Crystal record: GeP4S7 (P-3m1)

GeP4S7 was built from GeSb4S7 (P-3m1) by replacing Sb by P.

How was it computed?
VASP relaxed the cell in r2SCAN+rVV10, with PBE PAW potentials (P, S, Ge_d), a 500 eV cutoff, Gaussian smearing of 0.02 eV. That geometry also served for the hybrid HSE06 (VASP). A copy was also relaxed with rev-vdW-DF2 (Quantum ESPRESSO).

Computing times, on virtual CPUs of a shared Intel Xeon server
Method | k-points | One run
r2SCAN+rVV10 (VASP) | 8×8×1 | not given
rev-vdW-DF2 (Quantum ESPRESSO) | 8×8×1 | not given
GLLB-SC (GPAW) | 8×8×1 | 68 s on 2 CPUs
TASK (GPAW) | 8×8×1 | 2 min on 2 CPUs
r2SCANh (VASP) | 5×5×1 | not given
HSE06 (VASP) | 5×5×1 | not given
One run is the wall time to compute the 12-atom cell from scratch, at fixed geometry with those k-points, plus any analysis of its bands, orbitals and charges, which differs between methods. Semilocal runs correct the energies, forces and stresses of HSE06 (VASP) for a coarse k-mesh, and a single run's time leaves them out.

A machine-learned potential finds that this structure, once disturbed, distorts and gains at least 92 meV per atom. The formation energy's elemental references include orthorhombic P and the S8 molecule. The HSE06 k-mesh is coarse, which can put its gap about 0.05 eV off.

Where are the atoms?
The crystal is trigonal (P-3m1). Its primitive cell in POSCAR format:
GeP4S7
1.0
3.4855 0 0
-1.7428 3.0186 0
0 0 20.7499
S Ge P
7 1 4
Direct
0 0 0.5
0 0 0.2171
0 0 0.7829
0.3333 0.6667 0.6377
0.6667 0.3333 0.3623
0.3333 0.6667 0.9202
0.6667 0.3333 0.0798
0 0 0
0.3333 0.6667 0.1566
0.6667 0.3333 0.8434
0.3333 0.6667 0.4245
0.6667 0.3333 0.5755

What does the calculation predict?
Band gap (eV): r2SCAN+rVV10 gives 0.35, HSE06 gives 0.52, rev-vdW-DF2 gives 0.46
Formation energy (eV/atom): r2SCAN+rVV10 gives 0.000, rev-vdW-DF2 gives −0.110
Volume per atom (Å³): r2SCAN+rVV10 gives 18.19, rev-vdW-DF2 gives 18.39
Harmonic-mean electron mass (m_e): r2SCAN+rVV10 gives 0.339, HSE06 gives 0.288, rev-vdW-DF2 gives 0.249

In r2SCAN+rVV10 the gap is nearly direct.